Relaxed structures: ZrGe2SiO8

Biaxial strain was applied to ZrGe2SiO8 in the (001) plane. Positive strain is tensile. Indices refer to the conventional cell of the ordered crystal (C2). The atoms and the rest of the lattice relaxed, so that the only stress is the imposed one.

ZrGe2SiO8 (C2), -3% biaxial strain in the (001) plane, relaxed in PBEsol (VASP):
{"group": "C2", "cell": {"a": 7.183, "b": 7.127, "c": 7.453, "beta": 90.49}, "sites": [["Ge", "4c", 0.1728, 0.9999, 0.7723], ["O", "4c", 0.0273, 0.1899, 0.7304], ["O", "4c", 0.0417, 0.7997, 0.8216], ["O", "4c", 0.1772, 0.5385, 0.046], ["O", "4c", 0.216, 0.475, 0.4355], ["Si", "2a", 0, 0.6737, 0], ["Zr", "2b", 0, 0.3203, 0.5]]}

ZrGe2SiO8 (C2), -1.5% biaxial strain in the (001) plane, relaxed in PBEsol (VASP):
{"group": "C2", "cell": {"a": 7.294, "b": 7.237, "c": 7.449, "beta": 90.53}, "sites": [["Ge", "4c", 0.1771, 0.9996, 0.772], ["O", "4c", 0.0328, 0.1853, 0.7273], ["O", "4c", 0.0475, 0.8035, 0.824], ["O", "4c", 0.173, 0.5443, 0.0493], ["O", "4c", 0.2119, 0.4692, 0.4338], ["Si", "2a", 0, 0.6784, 0], ["Zr", "2b", 0, 0.3177, 0.5]]}

ZrGe2SiO8 (C2), +1.5% biaxial strain in the (001) plane, relaxed in PBEsol (VASP):
{"group": "C2", "cell": {"a": 7.516, "b": 7.458, "c": 7.469, "beta": 90.54}, "sites": [["Ge", "4c", 0.1866, 0.9994, 0.7717], ["O", "4c", 0.0443, 0.176, 0.7204], ["O", "4c", 0.0604, 0.8116, 0.8305], ["O", "4c", 0.1642, 0.5567, 0.0574], ["O", "4c", 0.2036, 0.4568, 0.4291], ["Si", "2a", 0, 0.6884, 0], ["Zr", "2b", 0, 0.3106, 0.5]]}

ZrGe2SiO8 (C2), +3% biaxial strain in the (001) plane, relaxed in PBEsol (VASP):
{"group": "C2", "cell": {"a": 7.627, "b": 7.568, "c": 7.494, "beta": 90.49}, "sites": [["Ge", "4c", 0.192, 0.9994, 0.7718], ["O", "4c", 0.0508, 0.1713, 0.7165], ["O", "4c", 0.0674, 0.816, 0.8348], ["O", "4c", 0.1596, 0.5634, 0.062], ["O", "4c", 0.1989, 0.4501, 0.4259], ["Si", "2a", 0, 0.6938, 0], ["Zr", "2b", 0, 0.3059, 0.5]]}

ZrGe2SiO8 (C2), +3% biaxial strain in the (001) plane, other dimensions held, relaxed in PBEsol (VASP):
{"group": "C2", "cell": {"a": 7.627, "b": 7.568, "c": 7.464, "beta": 90.52}, "sites": [["Ge", "4c", 0.1914, 0.9994, 0.7717], ["O", "4c", 0.0501, 0.1716, 0.7172], ["O", "4c", 0.0668, 0.8156, 0.834], ["O", "4c", 0.1599, 0.5628, 0.0615], ["O", "4c", 0.1995, 0.4507, 0.4269], ["Si", "2a", 0, 0.6932, 0], ["Zr", "2b", 0, 0.3067, 0.5]]}
